Relaxed structures from a DFT study of P on O's site in Si2ON2 (Cmc21)

They can include metastable forms and reference structures, such as a clean host or a free molecule. Learned potentials proposed many of the starting structures, and made any amorphous part.

A periodic cell (N64O31PSi64, charge +1), relaxed in r2SCAN:
160
Lattice="-8.8846 0 9.712 8.8846 0 9.712 -8.8846 11.0019 0" pbc="T T T"
N -6.377 7.569 0.758
Si -2.904 1.902 2.44
Si -1.569 4.647 2.411
Si -6.008 7.424 2.435
Si -7.288 10.184 2.443
O -8.872 9.88 2.615
O -4.439 7.086 2.674
N -1.956 0.664 3.16
N 1.961 0.712 3.163
N -2.504 3.41 3.17
N -6.941 6.193 3.185
N -6.383 8.936 3.189
Si -1.582 0.807 4.839
Si 1.563 0.846 4.843
Si -6.011 3.597 4.845
Si -2.869 3.559 4.848
Si -1.573 6.307 4.837
Si -7.318 6.339 4.856
Si -6.017 9.086 4.863
O -0.014 1.152 5.062
O -4.437 3.897 5.104
O -8.892 6.653 5.098
O -4.442 9.396 5.097
N -2.52 2.039 5.595
N -6.401 2.089 5.606
N 2.457 2.097 5.605
N -6.928 4.833 5.611
N -1.929 4.792 5.59
N -2.522 7.534 5.584
N -6.402 7.583 5.614
N -10.816 10.298 5.592
N -6.939 10.341 5.601
Si -1.632 10.124 7.239
Si -2.872 1.893 7.273
Si 2.808 1.942 7.277
Si -5.998 1.975 7.259
Si -1.57 4.647 7.265
Si -7.306 4.69 7.282
Si 1.565 4.694 7.279
Si -11.759 7.405 7.269
Si -6.024 7.43 7.283
Si -2.889 7.373 7.258
Si -10.451 10.151 7.268
Si -7.316 10.18 7.275
O -4.457 1.563 7.532
O 4.378 1.622 7.494
O 0.001 4.35 7.52
O -8.88 4.352 7.493
O -4.46 7.065 7.516
O -8.881 9.829 7.514
N 6.74 0.593 7.973
N -1.952 0.654 8.029
N 1.904 0.693 8.034
N -2.48 3.396 8.022
N 2.472 3.449 8.039
N -6.346 3.46 8.048
N -1.953 6.149 8.024
N -10.843 6.154 8.025
N -6.954 6.194 8.043
N 1.94 6.2 8.037
N -11.367 8.907 8.023
N -6.377 8.947 8.031
N -2.51 8.876 8.017
N -6.979 0.729 8.058
P -8.815 1.908 9.33
Si 7.117 0.769 9.627
Si -1.589 0.809 9.705
Si 1.548 0.832 9.711
Si -5.904 3.634 9.715
Si -2.821 3.578 9.699
Si 2.839 3.583 9.71
Si -10.462 6.298 9.695
Si -7.314 6.323 9.716
Si -1.556 6.311 9.692
Si 1.568 6.339 9.71
Si -2.887 9.021 9.688
Si -14.873 9.055 9.711
Si -11.734 9.053 9.694
Si -6.023 9.082 9.707
Si -7.012 0.86 9.804
O 4.417 3.903 9.945
O -4.359 4.06 9.911
O 0.003 6.7 9.933
O -13.307 9.394 9.924
O -0.023 1.157 9.964
O -8.892 6.606 9.963
O -4.443 9.38 9.953
N -10.834 4.781 10.446
N -1.854 4.787 10.447
N -11.387 7.538 10.448
N -1.956 10.283 10.437
N -2.541 2.045 10.457
N 6.315 2.045 10.459
N -6.048 2.076 10.494
N 2.474 2.075 10.466
N -6.913 4.806 10.468
N 1.924 4.829 10.467
N -2.507 7.53 10.452
N -6.406 7.577 10.468
N -15.749 10.327 10.49
N -10.817 10.294 10.454
N -6.938 10.329 10.464
Si 2.847 1.924 12.137
Si -7.299 4.671 12.139
Si -1.542 4.667 12.132
Si 1.578 4.684 12.144
Si -11.751 7.401 12.122
Si -6.019 7.429 12.138
Si -2.873 7.402 12.127
Si -10.438 10.147 12.125
Si -7.313 10.171 12.137
Si -1.574 10.159 12.119
Si -5.9 1.941 12.206
Si -2.828 1.908 12.15
O -8.875 4.307 12.347
O 4.415 1.568 12.385
O 0.019 4.341 12.427
O -4.447 7.091 12.373
O -8.873 9.797 12.375
O -4.369 1.567 12.561
N -1.876 0.67 12.87
N 1.913 0.688 12.898
N -2.481 3.432 12.873
N 2.515 3.443 12.886
N -6.351 3.451 12.898
N -10.817 6.158 12.872
N -6.954 6.19 12.89
N -1.939 6.172 12.88
N -11.386 8.914 12.868
N -6.372 8.945 12.895
N -2.489 8.917 12.877
Si -2.87 3.57 14.54
Si -11.765 9.046 14.537
Si -1.567 0.803 14.553
Si 1.559 0.837 14.571
Si -6.013 3.601 14.578
Si -7.32 6.345 14.563
Si -1.574 6.315 14.555
Si -6.009 9.095 14.569
Si -2.869 9.063 14.553
O -4.436 3.9 14.82
O -8.893 6.658 14.809
O -4.436 9.414 14.809
O -0.008 1.147 14.864
N -2.518 2.046 15.282
N -6.937 4.843 15.322
N -1.94 4.801 15.303
N -2.515 7.548 15.305
N -6.398 7.59 15.32
N -10.82 10.278 15.277
N -6.939 10.337 15.34
Si -2.948 1.917 16.932
Si -1.577 4.652 16.972
Si -6.023 7.436 16.989
Si -7.352 10.168 16.997
O -4.453 7.118 17.242
O -8.927 9.914 17.25
N -2.517 3.401 17.722
N -6.408 8.954 17.758
Si -2.906 3.577 19.394

A periodic cell (N64O31PSi64, charge +3), relaxed in r2SCAN:
160
Lattice="-8.8846 0 9.712 8.8846 0 9.712 -8.8846 11.0019 0" pbc="T T T"
Si -2.884 3.582 0.05
N -6.374 7.541 0.76
Si -6.01 7.411 2.44
Si -10.448 10.168 2.445
Si -2.948 1.91 2.529
Si -1.564 4.658 2.451
Si -7.287 10.177 2.454
O -8.866 9.862 2.609
O -4.443 7.075 2.684
N -1.941 0.679 3.177
N 1.941 0.7 3.174
N -2.523 3.433 3.192
N -6.963 6.192 3.18
N -6.367 8.937 3.18
Si -6.014 3.597 4.834
Si -1.572 6.331 4.845
Si -1.57 0.818 4.862
Si 1.563 0.832 4.853
Si -2.876 3.584 4.872
Si -7.316 6.344 4.854
Si -11.756 9.07 4.853
Si -6.008 9.089 4.859
O -0.003 1.157 5.09
O -4.448 3.898 5.124
O -8.893 6.638 5.125
O -4.438 9.429 5.106
N -6.401 2.083 5.59
N -2.495 2.064 5.6
N 2.483 2.086 5.591
N -6.934 4.832 5.603
N -1.949 4.827 5.601
N -6.386 7.582 5.607
N -2.507 7.57 5.593
N -10.816 10.302 5.599
N -6.939 10.331 5.602
Si -5.947 1.977 7.224
Si -10.389 4.711 7.244
Si -1.559 10.097 7.216
Si -2.829 1.916 7.277
Si 2.756 1.951 7.271
Si -7.25 4.716 7.274
Si -1.585 4.68 7.271
Si 1.534 4.697 7.264
Si -11.78 7.409 7.269
Si -2.872 7.404 7.261
Si -6.002 7.45 7.277
Si -10.442 10.15 7.272
Si -7.316 10.171 7.277
O -4.41 1.604 7.526
O -0.022 4.361 7.514
O -4.436 7.112 7.53
O -8.876 9.815 7.518
O 4.362 1.698 7.562
O -8.837 4.407 7.566
N -6.811 0.678 8.034
N -1.919 0.665 8.024
N 1.914 0.684 8.033
N -6.365 3.443 8.032
N -2.493 3.43 8.025
N 2.419 3.441 8.024
N -10.903 6.114 8.046
N -6.914 6.207 8.041
N -1.943 6.188 8.031
N 1.928 6.188 8.03
N -11.364 8.899 8.022
N -2.471 8.924 8.026
N -6.358 8.958 8.03
Si -6.721 0.732 9.682
Si -1.551 0.815 9.697
Si 1.579 0.837 9.716
Si 7.01 0.839 9.741
Si -5.983 3.648 9.698
Si -2.846 3.572 9.696
Si 2.85 3.589 9.673
O 4.453 3.968 9.693
Si -10.467 6.311 9.713
Si -1.558 6.318 9.7
Si 1.569 6.316 9.705
Si -7.311 6.356 9.706
Si -14.866 8.993 9.692
Si -2.862 9.039 9.699
Si -11.734 9.06 9.69
Si -6 9.097 9.706
O -8.896 6.645 9.917
O -13.317 9.408 9.906
O -4.413 9.43 9.941
O 0.011 1.167 9.979
O -4.418 3.921 9.954
O 0.006 6.663 9.958
N -2.508 2.049 10.439
N -1.923 4.809 10.449
N -10.814 10.301 10.44
N -1.913 10.322 10.449
N -6.35 2.112 10.492
N 2.548 2.076 10.453
N 6.177 2.054 10.534
N -10.805 4.779 10.472
N -6.951 4.831 10.459
N 1.958 4.819 10.466
N -11.406 7.541 10.452
N -6.379 7.588 10.46
N -2.485 7.56 10.463
N -15.759 10.296 10.475
N -6.923 10.334 10.462
Si -2.857 1.91 12.11
Si 2.841 1.926 12.146
Si -7.315 4.693 12.14
Si -1.56 4.666 12.119
Si 1.567 4.68 12.135
Si -11.761 7.406 12.13
Si -6.013 7.439 12.134
Si -2.871 7.41 12.136
Si -10.449 10.147 12.109
Si -7.321 10.173 12.126
Si -5.99 1.951 12.202
O -4.431 1.582 12.386
O -8.878 4.314 12.383
O 0.003 4.335 12.384
O -4.442 7.099 12.379
O -8.885 9.811 12.37
O 4.388 1.562 12.51
N -1.931 0.665 12.857
N 1.887 0.696 12.878
N -2.502 3.426 12.864
N 2.505 3.448 12.881
N -6.365 3.465 12.895
N -10.818 6.176 12.881
N -6.959 6.205 12.878
N -1.943 6.167 12.887
N -11.397 8.924 12.867
N -2.489 8.925 12.885
N -6.372 8.952 12.884
Si -1.565 0.805 14.514
Si -2.886 3.584 14.516
Si -11.77 9.063 14.532
Si 1.554 0.838 14.55
Si -6.025 3.61 14.575
Si -1.574 6.324 14.553
Si -7.326 6.352 14.551
Si -6.006 9.09 14.552
O -0.019 1.168 14.829
O -4.442 3.909 14.839
O -8.893 6.678 14.813
O -4.438 9.414 14.815
N -2.552 2.037 15.256
N -6.955 4.844 15.31
N -1.933 4.783 15.316
N -2.518 7.543 15.31
N -6.39 7.584 15.306
N -10.81 10.299 15.286
N -6.947 10.331 15.314
Si -3.022 1.888 16.856
Si -6.031 7.409 16.971
Si -7.278 10.168 16.977
O -4.464 7.109 17.247
O -8.875 10.048 17.288
N -2.057 0.668 17.69
N -6.42 8.914 17.749
N -2.173 3.201 17.81
P -0.654 1.993 17.914

A periodic cell (N64O31PSi64, atomic moments summing to 0.5 μB), relaxed in r2SCAN:
160
Lattice="-8.8846 0 9.712 8.8846 0 9.712 -8.8846 11.0019 0" pbc="T T T"
N -6.378 7.565 0.751
Si -2.978 1.927 2.447
Si -1.581 4.666 2.419
Si -6.015 7.432 2.426
Si -7.3 10.194 2.411
O -8.884 9.903 2.644
O -4.443 7.108 2.672
N -1.982 0.701 3.154
N 1.982 0.701 3.154
N -2.523 3.434 3.169
N -6.942 6.197 3.184
N -6.394 8.943 3.176
Si -1.578 0.838 4.825
Si 1.578 0.838 4.825
Si -6.014 3.587 4.849
Si -2.87 3.587 4.848
Si -1.572 6.336 4.841
Si -11.751 9.086 4.849
Si -6.017 9.087 4.849
Si -7.312 6.332 4.86
O 0 1.148 5.036
O -4.441 3.909 5.099
O -8.884 6.655 5.106
O -4.444 9.411 5.097
N -6.378 2.072 5.598
N -2.473 2.084 5.599
N 2.472 2.085 5.599
N -6.937 4.822 5.614
N -1.944 4.828 5.597
N -6.389 7.579 5.608
N -2.504 7.571 5.599
N -10.829 10.335 5.596
N -6.939 10.335 5.597
Si -5.966 1.935 7.259
Si -2.825 1.935 7.273
Si 2.825 1.935 7.273
Si -7.308 4.664 7.288
Si -1.568 4.687 7.268
Si 1.569 4.687 7.268
Si -11.747 7.425 7.281
Si -6.021 7.425 7.281
Si -2.874 7.421 7.271
Si -10.454 10.179 7.27
Si -7.315 10.179 7.27
Si -1.586 10.181 7.285
O -4.396 1.63 7.5
O 4.396 1.629 7.499
O -8.885 4.337 7.514
O 0.001 4.376 7.504
O -4.447 7.106 7.523
O -8.884 9.84 7.503
N -6.818 0.658 8.027
N -1.921 0.686 8.035
N 1.921 0.686 8.035
N -6.354 3.432 8.04
N -2.449 3.431 8.037
N 2.451 3.432 8.036
N -10.826 6.179 8.038
N -6.943 6.179 8.038
N -1.949 6.185 8.033
N 1.95 6.186 8.033
N -11.375 8.937 8.03
N -6.393 8.938 8.029
N -2.488 8.92 8.033
Si -1.57 0.834 9.713
Si 1.571 0.834 9.713
Si -7.093 0.865 9.714
Si 7.093 0.865 9.714
Si -5.91 3.601 9.705
Si -2.818 3.6 9.706
Si 2.819 3.601 9.706
Si 5.911 3.601 9.705
Si -10.463 6.308 9.714
Si -7.305 6.308 9.714
Si -1.562 6.341 9.702
Si 1.562 6.342 9.702
Si -14.885 9.064 9.7
Si -11.741 9.078 9.703
Si -6.027 9.079 9.703
Si -2.883 9.063 9.699
O -4.364 4.048 9.903
O 4.365 4.049 9.905
O 0 6.723 9.93
O -13.316 9.399 9.938
O -4.452 9.399 9.937
O 0 1.167 9.972
P -8.885 2.032 9.981
O -8.884 6.595 9.974
N -6.042 2.04 10.454
N 6.042 2.04 10.453
N -2.506 2.076 10.47
N 2.507 2.077 10.47
N -10.871 4.8 10.466
N -6.897 4.8 10.466
N -1.873 4.823 10.464
N 1.873 4.824 10.463
N -11.374 7.568 10.461
N -6.394 7.569 10.461
N -2.506 7.564 10.463
N -15.789 10.322 10.456
N -10.826 10.325 10.464
N -6.943 10.325 10.464
N -1.98 10.322 10.456
Si -7.304 4.666 12.131
Si -1.557 4.692 12.146
Si 1.558 4.692 12.146
Si -11.754 7.427 12.133
Si -6.015 7.427 12.133
Si -2.869 7.432 12.138
Si -10.446 10.169 12.136
Si -7.323 10.169 12.136
Si -1.584 10.194 12.123
Si -5.907 1.928 12.159
Si -2.824 1.93 12.158
Si 2.824 1.93 12.158
O -8.884 4.366 12.384
O 0 4.361 12.439
O -4.441 7.108 12.385
O -8.884 9.796 12.37
O -4.367 1.586 12.535
O 4.367 1.586 12.534
N -1.878 0.69 12.889
N 1.878 0.69 12.889
N -6.361 3.434 12.881
N -2.483 3.451 12.892
N 2.484 3.452 12.891
N -10.828 6.183 12.883
N -6.941 6.184 12.883
N -1.941 6.197 12.896
N -11.392 8.941 12.887
N -6.377 8.941 12.887
N -2.49 8.943 12.888
Si -1.561 0.83 14.575
Si 1.562 0.83 14.575
Si -6.014 3.587 14.56
Si -2.87 3.587 14.561
Si -7.312 6.336 14.554
Si -1.571 6.332 14.572
Si -11.757 9.084 14.561
Si -6.011 9.084 14.561
O -4.442 3.908 14.812
O -8.884 6.665 14.803
O -4.439 9.411 14.808
O 0 1.167 14.868
N -2.506 2.072 15.31
N -6.939 4.829 15.309
N -1.947 4.822 15.325
N -6.38 7.571 15.311
N -2.494 7.578 15.32
N -10.82 10.317 15.316
N -6.948 10.317 15.316
Si -2.918 1.935 16.971
Si -1.577 4.663 17
Si -6.01 7.421 16.983
Si -7.299 10.181 16.997
O -4.437 7.105 17.234
O -8.884 9.938 17.261
N -2.067 0.658 17.739
N -6.395 8.921 17.745
N -2.531 3.432 17.752

A periodic cell (N64O31PSi64, charge +2, atomic moments summing to 0.5 μB), relaxed in r2SCAN:
160
Lattice="-8.8846 0 9.712 8.8846 0 9.712 -8.8846 11.0019 0" pbc="T T T"
N -2.307 2.125 0.79
N -6.39 7.54 0.761
Si -6.021 7.405 2.438
Si -2.853 1.93 2.497
Si -1.579 4.717 2.46
Si -7.304 10.162 2.459
O -8.881 9.848 2.628
O -4.45 7.093 2.666
N -1.926 0.675 3.189
N 1.935 0.683 3.184
N -2.485 3.441 3.197
N -6.948 6.171 3.186
N -6.385 8.923 3.189
Si -6.009 3.585 4.841
Si -1.563 0.82 4.879
Si 1.573 0.823 4.873
Si -2.862 3.59 4.879
Si -7.315 6.324 4.858
Si -1.569 6.34 4.867
Si -11.756 9.069 4.865
Si -6.012 9.069 4.867
O 0.004 1.162 5.106
O -4.438 3.904 5.103
O -8.883 6.653 5.115
O -4.445 9.409 5.109
N -6.378 2.069 5.594
N -2.504 2.063 5.607
N 2.508 2.064 5.609
N -6.943 4.81 5.608
N -1.932 4.824 5.618
N -6.38 7.558 5.612
N -2.508 7.569 5.615
N -10.82 10.309 5.61
N -6.95 10.31 5.607
Si -5.985 1.954 7.245
Si -2.86 1.915 7.286
Si 2.863 1.912 7.286
Si -7.317 4.674 7.277
Si -1.564 4.664 7.291
Si 1.569 4.667 7.285
Si -11.758 7.416 7.285
Si -6.014 7.414 7.286
Si -2.877 7.4 7.281
Si -1.58 10.132 7.251
Si -10.455 10.161 7.286
Si -7.319 10.159 7.283
O -4.439 1.588 7.541
O 4.44 1.594 7.547
O -8.883 4.33 7.539
O 0.003 4.33 7.541
O -4.445 7.079 7.539
O -8.887 9.829 7.534
N -6.904 0.672 8.019
N -1.943 0.671 8.035
N 1.935 0.671 8.031
N -6.383 3.431 8.038
N -2.502 3.425 8.036
N 2.508 3.429 8.033
N -10.826 6.176 8.044
N -6.945 6.174 8.042
N -1.938 6.173 8.038
N 1.939 6.176 8.039
N -11.392 8.927 8.039
N -6.385 8.925 8.037
N -2.5 8.913 8.035
Si 7.218 0.698 9.65
Si -6.907 0.736 9.674
Si -1.575 0.821 9.709
Si 1.556 0.812 9.703
Si -5.998 3.628 9.697
Si -2.855 3.57 9.711
Si 2.851 3.553 9.707
Si -11.758 3.654 9.684
Si -7.312 6.333 9.714
Si -1.569 6.31 9.71
Si 1.563 6.305 9.71
Si -10.449 6.351 9.711
Si -14.88 9.005 9.701
Si -2.899 9.018 9.7
Si -11.75 9.077 9.712
Si -6.024 9.069 9.71
O -0.008 1.149 9.957
O 4.448 3.808 9.987
O -4.434 3.896 9.964
O -0.001 6.644 9.963
O -8.881 6.66 9.964
O -13.333 9.397 9.962
O -4.448 9.4 9.956
N -6.369 2.083 10.484
N -2.508 2.057 10.461
N 2.479 2.052 10.456
P -9.228 2.225 10.539
N -10.83 4.839 10.485
N -6.957 4.811 10.477
N -1.931 4.804 10.467
N 1.953 4.803 10.465
N -2.507 7.54 10.469
N -11.391 7.568 10.469
N -6.375 7.558 10.469
N -15.803 10.287 10.475
N -10.831 10.317 10.465
N -6.951 10.309 10.459
N -1.962 10.27 10.47
Si -2.86 1.92 12.137
Si 2.869 1.913 12.118
Si -1.56 4.662 12.141
Si 1.576 4.66 12.139
Si -11.768 7.436 12.142
Si -6.002 7.427 12.143
Si -2.865 7.404 12.148
Si -10.455 10.171 12.138
Si -7.312 10.165 12.134
Si -6.002 1.932 12.198
Si -7.31 4.7 12.162
Si -1.577 10.15 12.155
O 4.469 1.584 12.262
O -4.441 1.586 12.376
O 0.009 4.323 12.389
O -8.889 4.435 12.449
O -4.434 7.092 12.395
O -8.883 9.851 12.391
N -1.939 0.682 12.89
N 1.965 0.673 12.891
N -6.398 3.437 12.904
N -2.502 3.43 12.89
N 2.525 3.424 12.88
N -10.848 6.205 12.912
N -6.925 6.194 12.905
N -1.927 6.174 12.894
N -11.397 8.941 12.891
N -6.375 8.936 12.892
N -2.496 8.922 12.901
Si -1.564 0.826 14.559
Si 1.575 0.825 14.555
Si -6.015 3.586 14.582
Si -2.87 3.581 14.56
Si -7.312 6.335 14.573
Si -1.567 6.326 14.568
Si -11.763 9.074 14.562
Si -6.006 9.074 14.564
O 0.007 1.153 14.815
O -4.441 3.902 14.815
O -8.883 6.667 14.816
O -4.439 9.411 14.82
N -2.498 2.066 15.316
N -6.946 4.821 15.326
N -1.94 4.814 15.322
N -6.378 7.569 15.325
N -2.503 7.559 15.325
N -10.819 10.31 15.305
N -6.942 10.316 15.318
Si -2.889 1.93 16.971
Si -1.562 4.677 16.987
Si -6.011 7.401 16.989
Si -7.316 10.136 16.974
O -4.443 7.081 17.254
O -8.887 9.876 17.265
N -1.976 0.653 17.719
N -2.493 3.427 17.751
N -6.389 8.917 17.75

A periodic cell (N64O31PSi64, charge +1), relaxed in r2SCAN:
160
Lattice="-8.8846 0 9.712 8.8846 0 9.712 -8.8846 11.0019 0" pbc="T T T"
N -6.376 7.557 0.756
Si -1.576 4.66 2.424
Si -6.009 7.421 2.433
Si -7.3 10.18 2.432
Si -2.95 1.924 2.474
O -8.884 9.886 2.643
O -4.438 7.092 2.676
N -1.962 0.692 3.168
N 1.963 0.694 3.169
N -2.52 3.433 3.183
N -6.942 6.19 3.185
N -6.388 8.934 3.184
Si -1.573 0.831 4.845
Si 1.573 0.832 4.845
Si -6.014 3.588 4.844
Si -1.569 6.329 4.849
Si -2.871 3.583 4.861
Si -7.313 6.331 4.859
Si -11.754 9.079 4.858
Si -6.014 9.079 4.859
O 0 1.153 5.066
O -4.443 3.903 5.109
O -8.884 6.656 5.106
O -4.442 9.407 5.102
N -6.38 2.069 5.593
N -2.487 2.072 5.606
N 2.485 2.075 5.607
N -6.935 4.821 5.61
N -1.94 4.82 5.605
N -6.385 7.571 5.612
N -2.506 7.562 5.603
N -10.825 10.324 5.601
N -6.943 10.325 5.602
Si -5.963 1.95 7.244
Si -2.835 1.921 7.281
Si 2.832 1.923 7.282
Si -7.307 4.672 7.28
Si -1.567 4.676 7.277
Si 1.567 4.678 7.278
Si -11.751 7.419 7.283
Si -6.018 7.42 7.284
Si -2.875 7.407 7.274
Si -10.453 10.168 7.276
Si -7.316 10.169 7.276
Si -1.586 10.151 7.268
O -4.411 1.599 7.52
O 4.408 1.603 7.52
O -8.884 4.349 7.504
O 0 4.353 7.522
O -4.446 7.093 7.529
O -8.884 9.83 7.516
N -6.847 0.663 8.022
N -1.924 0.676 8.037
N 1.923 0.677 8.037
N -6.354 3.433 8.038
N -2.469 3.425 8.037
N 2.469 3.427 8.038
N -10.827 6.176 8.04
N -6.942 6.177 8.041
N -1.944 6.179 8.037
N 1.944 6.181 8.037
N -11.38 8.93 8.033
N -6.388 8.932 8.033
N -2.492 8.916 8.036
P -8.882 1.952 9.42
Si -7.054 0.825 9.726
Si -1.569 0.822 9.714
Si 1.569 0.822 9.714
Si 7.059 0.821 9.717
Si -5.933 3.612 9.705
Si -2.823 3.586 9.71
Si 2.825 3.587 9.71
Si 5.937 3.61 9.703
Si -10.458 6.312 9.713
Si -7.31 6.313 9.714
Si -1.562 6.331 9.707
Si 1.563 6.332 9.708
Si -14.881 9.047 9.707
Si -2.887 9.045 9.706
Si -11.742 9.07 9.706
Si -6.026 9.07 9.707
O -4.38 3.993 9.933
O 4.384 3.988 9.933
O 0.001 6.7 9.944
O -13.318 9.396 9.945
O -4.449 9.395 9.946
O 0 1.152 9.971
O -8.884 6.612 9.972
N -6.151 2.063 10.485
N -2.503 2.064 10.469
N 2.502 2.066 10.469
N 6.163 2.062 10.483
N -10.846 4.795 10.463
N -6.922 4.795 10.464
N -1.889 4.815 10.465
N 1.892 4.817 10.466
N -11.378 7.559 10.464
N -6.391 7.56 10.465
N -2.508 7.555 10.468
N -15.791 10.309 10.47
N -10.826 10.313 10.465
N -6.942 10.314 10.466
N -1.975 10.308 10.468
Si -7.307 4.66 12.137
Si -1.559 4.683 12.146
Si 1.561 4.684 12.146
Si -11.75 7.414 12.137
Si -6.019 7.415 12.138
Si -2.875 7.42 12.145
Si -10.447 10.16 12.136
Si -7.321 10.161 12.137
Si -1.583 10.179 12.143
Si -5.931 1.925 12.188
Si -2.829 1.921 12.153
Si 2.831 1.922 12.152
O -8.884 4.303 12.353
O 0.001 4.349 12.424
O -4.446 7.092 12.389
O -8.884 9.802 12.376
O -4.382 1.574 12.491
O 4.385 1.574 12.484
N -1.891 0.68 12.89
N 1.894 0.68 12.89
N -6.363 3.435 12.896
N -2.489 3.442 12.888
N 2.492 3.443 12.888
N -10.814 6.173 12.886
N -6.954 6.174 12.887
N -1.941 6.189 12.897
N -11.39 8.929 12.886
N -6.378 8.93 12.888
N -2.495 8.934 12.895
Si -1.562 0.822 14.568
Si 1.563 0.823 14.569
Si -6.013 3.585 14.575
Si -2.87 3.587 14.555
Si -7.315 6.33 14.562
Si -1.57 6.331 14.571
Si -11.76 9.071 14.557
Si -6.008 9.073 14.559
O -4.44 3.904 14.821
O -8.884 6.659 14.816
O -4.441 9.408 14.814
O 0 1.155 14.866
N -2.505 2.068 15.304
N -6.944 4.822 15.319
N -1.948 4.82 15.321
N -6.379 7.565 15.316
N -2.499 7.57 15.323
N -10.823 10.307 15.312
N -6.945 10.31 15.315
Si -2.924 1.948 16.954
Si -1.577 4.671 16.991
Si -6.01 7.41 16.987
Si -7.303 10.153 16.982
O -4.439 7.095 17.241
O -8.886 9.931 17.262
N -2.048 0.657 17.729
N -2.529 3.431 17.748
N -6.392 8.92 17.749

A periodic cell (N32O15PSi32, charge +3), relaxed in r2SCAN:
80
Lattice="8.8846 -5.5009 0 -8.8846 -5.5009 0 0 -5.5009 -9.712" pbc="T T T"
Si 7.173 -10.319 -9.698
O 4.369 -12.623 -9.491
O -0.024 -9.79 -9.51
O -4.397 -12.779 -9.413
N 2.458 -14.434 -8.952
N -6.838 -11.752 -8.964
N 6.841 -11.789 -8.987
N -1.923 -11.662 -8.959
N 1.837 -11.726 -8.967
N -2.572 -8.974 -8.982
N 2.486 -9.011 -8.957
N -2.343 -14.39 -8.878
P -0.561 -14.787 -7.987
Si -1.563 -6.449 -7.354
Si -1.605 -11.765 -7.267
Si 1.521 -11.832 -7.273
Si -6.047 -9.071 -7.254
Si -2.926 -9.084 -7.299
Si 2.829 -9.134 -7.285
Si 1.604 -6.383 -7.289
Si 5.9 -8.999 -7.238
O 0.014 -6.725 -7.162
O 4.423 -9.526 -7.068
O -4.492 -9.43 -7.051
O -0.051 -12.075 -6.951
N 7.155 -10.217 -6.719
N -7.015 -10.332 -6.572
N 2.447 -13.082 -6.529
N -2.572 -13.02 -6.534
N -1.992 -10.282 -6.517
N 1.925 -10.345 -6.521
N -2.547 -7.554 -6.548
N 2.536 -7.599 -6.548
Si -1.578 -10.15 -4.853
Si 1.547 -10.2 -4.854
Si -6.017 -7.429 -4.86
Si -2.889 -7.412 -4.864
Si 2.862 -7.441 -4.864
Si 1.596 -4.682 -4.859
Si -1.507 -4.631 -4.855
Si 5.986 -7.381 -4.838
O -0.011 -9.84 -4.602
O -4.451 -7.067 -4.626
O 4.42 -7.092 -4.574
O 0.036 -4.274 -4.628
N 6.366 -8.938 -4.169
N -1.925 -6.152 -4.177
N -1.944 -11.667 -4.094
N 1.917 -11.715 -4.102
N -6.326 -8.969 -4.125
N 2.491 -8.955 -4.132
N -2.495 -8.907 -4.096
N 1.914 -6.205 -4.139
Si 2.877 -9.069 -2.486
Si -1.567 -6.315 -2.479
Si 1.553 -6.348 -2.464
Si -2.888 -3.6 -2.479
Si -2.856 -9.069 -2.436
Si -7.311 -6.406 -2.444
Si 7.329 -6.361 -2.436
Si 2.91 -3.639 -2.448
O 4.43 -9.429 -2.199
O -0.015 -6.665 -2.215
O 0.006 -12.187 -2.141
O -4.403 -9.457 -2.142
N 1.986 -10.362 -1.699
N -1.886 -10.312 -1.652
N -6.347 -7.619 -1.688
N -2.488 -7.557 -1.688
N 2.46 -7.6 -1.7
N 6.348 -7.584 -1.718
N 1.95 -4.855 -1.693
N -1.957 -4.823 -1.712
Si -6.808 -4.807 -0.056
Si -2.973 -2.008 -0.063
Si -2.822 -7.352 -0.036
Si 2.799 -7.398 -0.038
Si -1.58 -4.652 -0.038
Si 1.525 -4.705 -0.031
Si 2.914 -2.063 -0.025

A periodic cell (N32O15PSi32, charge +3), relaxed in r2SCAN:
80
Lattice="8.8846 -5.5009 0 -8.8846 -5.5009 0 0 -5.5009 -9.712" pbc="T T T"
Si 7.185 -10.277 -9.658
O 4.367 -12.642 -9.466
O -0.015 -9.774 -9.506
O -4.399 -12.714 -9.417
N 2.412 -14.425 -8.958
N -6.873 -11.759 -8.973
N 6.85 -11.764 -8.959
N 1.849 -11.706 -8.971
N -2.568 -8.965 -8.957
N 2.519 -8.999 -8.961
N -2.369 -14.386 -8.895
N -1.918 -11.656 -8.947
P -0.315 -14.895 -7.757
Si -1.596 -11.763 -7.259
Si 1.537 -11.803 -7.279
Si -6.073 -9.058 -7.273
Si -2.956 -9.1 -7.284
Si 2.891 -9.123 -7.289
Si 5.974 -9.001 -7.252
Si -1.571 -6.475 -7.327
Si 1.565 -6.429 -7.308
O -4.535 -9.472 -7.053
O 4.481 -9.504 -7.05
O -0.003 -6.826 -7.135
O -0.032 -12.025 -6.949
N 7.21 -10.245 -6.672
N -7.172 -10.299 -6.621
N 2.563 -7.579 -6.555
N 2.445 -13.076 -6.536
N -2.524 -13.031 -6.512
N -2.019 -10.29 -6.499
N 1.973 -10.328 -6.523
N -2.586 -7.563 -6.532
Si 1.559 -10.189 -4.863
Si -6.022 -7.426 -4.863
Si 2.875 -7.434 -4.864
Si -1.576 -10.153 -4.843
Si -2.897 -7.421 -4.84
Si 5.997 -7.38 -4.827
Si 1.555 -4.673 -4.841
Si -1.53 -4.638 -4.815
O -0.003 -9.836 -4.63
O -4.46 -7.079 -4.604
O 4.429 -7.075 -4.578
O 0.012 -4.265 -4.566
N -1.94 -6.159 -4.152
N 1.91 -6.198 -4.153
N -1.939 -11.664 -4.072
N 1.914 -11.71 -4.109
N -6.329 -8.974 -4.142
N -2.483 -8.909 -4.077
N 2.496 -8.945 -4.128
N 6.351 -8.936 -4.142
Si 2.87 -9.066 -2.478
Si -1.573 -6.312 -2.454
Si 1.552 -6.337 -2.465
Si -2.898 -3.592 -2.451
Si 2.922 -3.635 -2.455
Si -2.839 -9.07 -2.414
Si -7.314 -6.404 -2.449
Si 7.332 -6.357 -2.412
O 4.42 -9.426 -2.176
O -0.014 -6.651 -2.216
O 0.009 -12.205 -2.136
O -4.394 -9.461 -2.149
N 1.958 -10.355 -1.701
N -6.335 -7.611 -1.7
N -2.485 -7.555 -1.673
N 2.461 -7.587 -1.703
N 6.345 -7.575 -1.693
N -1.96 -4.816 -1.692
N 1.954 -4.843 -1.699
N -1.864 -10.309 -1.623
Si -6.904 -4.8 -0.053
Si -2.818 -7.361 -0.017
Si 2.797 -7.39 -0.04
Si 1.536 -4.684 -0.032
Si -1.576 -4.646 -0.018
Si -2.964 -1.993 -0.036
Si 2.929 -2.043 -0.035
